Mn4CoGeC2 (Fmm2)

The starting structure is that of Fe4CoB2Si (I4/mcm), with Fe replaced by Mn, B replaced by C, and Si replaced by Ge.

VASP relaxed the atoms and the lattice in PBE, with PBE PAW potentials (C, Mn_pv, Co, Ge_d), a 520 eV cutoff, Gaussian smearing of 0.1 eV and 6×6×6 k-points along the computed cell's own vectors. The spins are collinear and spin–orbit coupling is left out, so no moment has an orbital part. An atom's moment is the part within a sphere round it, so the atoms' moments needn't add up to the cell's. In a test, such moments on V to Ni lay typically 0.2 to 0.4 μB from measured ordered moments. In a test, a search of spin orders like the one below ended with antiparallel spins for three in four known antiferromagnets, and with parallel ones for seven in eight ferromagnets.

Computing times, on virtual CPUs of a shared Intel Xeon server
Method | k-points | Work | Runs | Total CPU time
PBE (VASP) | 6×6×6 | 1 cell of 16 atoms, relaxed | 17 | 23 h
A total includes any relaxation, mostly from another method's geometry, and further runs for band edges, spin states, other properties or references, whose cells and meshes can differ.

The relaxed crystal lies within 0.1 Å of the higher symmetry I4/mcm. In a test of crystals so near a higher symmetry, about one in twenty had stopped over 1 meV per atom short of its minimum. The PBE formation energy is against the pure elements, each relaxed by the same method, and has no fitted corrections. In a test on known compounds, such values lay typically 0.05 eV per atom from measured enthalpies, and over 0.18 in one case of ten.

The crystal is orthorhombic, Fmm2 (No. 42), with a = 7.940 Å, b = 7.994 Å, c = 9.814 Å. These and the sites are of the conventional cell, and the computed one has 16 atoms.

Element | Site | Position | Spin moment in PBE (μB)
C | 8c | 0, 0.3442, 0.4989 | −0.02
C | 8d | 0.1530, 0, 0.4983 | −0.02
Mn | 8c | 0, 0.3547, 0.1273 | 0.32
Mn | 8d | 0.1467, 0, 0.1286 | 1.55
Mn | 8c | 0, 0.1461, 0.3735 | 0.38
Mn | 8d | 0.3517, 0, 0.3732 | −1.10
Co | 8b | 1/4, 1/4, 0.0002 | −0.08
Ge | 8b | 1/4, 1/4, 0.2500 | −0.02

Property | Method and value
Net spin moment of the 16-atom cell | PBE gives 1.97 μB
Formation energy | PBE gives 0.115 eV/atom
Volume | PBE gives 9.73 Å³ per atom

In PBE the state given has antiparallel spins that don't cancel, and no gap or one of under 0.1 eV. Its spins started with sizes of 4 μB on Mn and 2.5 μB on Co. The crystal was first relaxed from a start with parallel spins, and two other patterns of signs were then tried at that geometry. The lower lay 2 meV per atom of Co or Mn below the first state, so it was relaxed in its turn and is the one given. The first had no atom with a moment of 0.1 μB or more, with a net moment of 0.46 μB for this cell. So small a difference leaves the true order open. The relaxation kept the symmetry of the atoms and their starting spins. Any distortions of under 0.02 Å were then averaged out. The crystal started in the space group I4/mcm and ended in Fmm2. That change may belong to this one state at 0 K, and need not be seen in a sample.

As the formation energy is positive, the crystal is unstable against its elements in this method.